Relaxed structures: Zr5CuPb3

Hydrostatic pressure was applied to Zr5CuPb3. The atoms and the lattice relaxed at each pressure.

Zr5CuPb3 (P63/mcm), at 0.5 GPa, relaxed in PBE:
{"group": "P6_3/mcm", "cell": {"a": 8.771, "c": 5.945}, "sites": [["Cu", "2b", 0, 0, 0], ["Pb", "6g", 0, 0.3868, 0.75], ["Zr", "4d", "1/3", "2/3", 0], ["Zr", "6g", 0, 0.2583, 0.25]]}

Zr5CuPb3 (P63/mcm), at 1 GPa, relaxed in PBE:
{"group": "P6_3/mcm", "cell": {"a": 8.758, "c": 5.935}, "sites": [["Cu", "2b", 0, 0, 0], ["Pb", "6g", 0, 0.3868, 0.75], ["Zr", "4d", "1/3", "2/3", 0], ["Zr", "6g", 0, 0.2585, 0.25]]}

Zr5CuPb3 (P63/mcm), at 2 GPa, relaxed in PBE:
{"group": "P6_3/mcm", "cell": {"a": 8.732, "c": 5.915}, "sites": [["Cu", "2b", 0, 0, 0], ["Pb", "6g", 0, 0.3866, 0.75], ["Zr", "4d", "1/3", "2/3", 0], ["Zr", "6g", 0, 0.2588, 0.25]]}
